Monoclinic PbMg2CdZn2Se6 from first principles

PbMg2CdZn2Se6 was modelled from PbCd3Zn2Se6 (Cm; itself made from CdSe by substitution) by replacing 66.7% of the Cd by Mg in an ordered pattern.

r2SCAN: meta-GGA DFT (our DFT code), gave the structure
G0W0@r2SCAN: many-body GW (VASP), at the r2SCAN geometry
PBEsol: plane-wave DFT (our DFT code), relaxed for itself

Computing times, on virtual CPUs of a shared AMD EPYC server
Method | k-points | One run
r2SCAN (our DFT code) | 6×6×3 | 3.6 min on 1 CPU
PBEsol (our DFT code) | 6×6×3 | 2.2 min on 1 CPU
HSE06 (our DFT code) | 4×4×2 | 1.9 min on 2 CPUs
G0W0@r2SCAN (VASP) | 3×3×1 | not given
evGW0@r2SCAN (VASP) | 2×2×1 | not given
One run is the wall time to compute the 12-atom cell from scratch, at fixed geometry with those k-points, plus any analysis of its bands, orbitals and charges, which differs between methods. Semilocal runs correct the energies, forces and stresses of HSE06 (our DFT code) for a coarse k-mesh, and a single run's time leaves them out.

The G0W0@r2SCAN k-mesh misses a band edge, which was reached by a step of 0.08 eV along the r2SCAN bands. Spin-orbit coupling is left out of the properties listed below, though the crystal holds Pb.

The crystal is monoclinic (Cm). Its primitive cell in fractional coordinates:
a, b, c = 4.202, 7.887, 10.603 Å; α, β, γ = 110.24°, 90°, 105.45°
Zn 0.6143 0.2286 0.6984
Zn 0.2036 0.4071 0.4532
Se 0.4265 0.8531 0.9322
Se 0.6903 0.3806 0.9418
Se 0.041 0.082 0.2912
Se 0.3115 0.623 0.314
Se 0.7348 0.4697 0.5895
Se 0.0177 0.0354 0.6503
Cd 0.2937 0.5875 0.0401
Mg 0.9027 0.8054 0.7826
Mg 0.9145 0.829 0.3999
Pb 0.601 0.2021 0.1552

At 0 K, r2SCAN finds no imaginary vibration at the zone centre.

Property | r2SCAN | G0W0@r2SCAN | PBEsol
Band gap (eV) | 1.83 | 2.64 | 1.34
Formation energy (eV/atom) | −0.939 | n/a | −0.740
Volume per atom (Å³) | 26.34 | n/a | 25.76
Mean static permittivity | 10.8 | n/a | 11.9
Bulk modulus (GPa) | n/a | n/a | 43

In r2SCAN the gap is indirect; the valence edge is mainly Se p. The self-consistent evGW0@r2SCAN in the program VASP gives a band gap of 2.57 eV.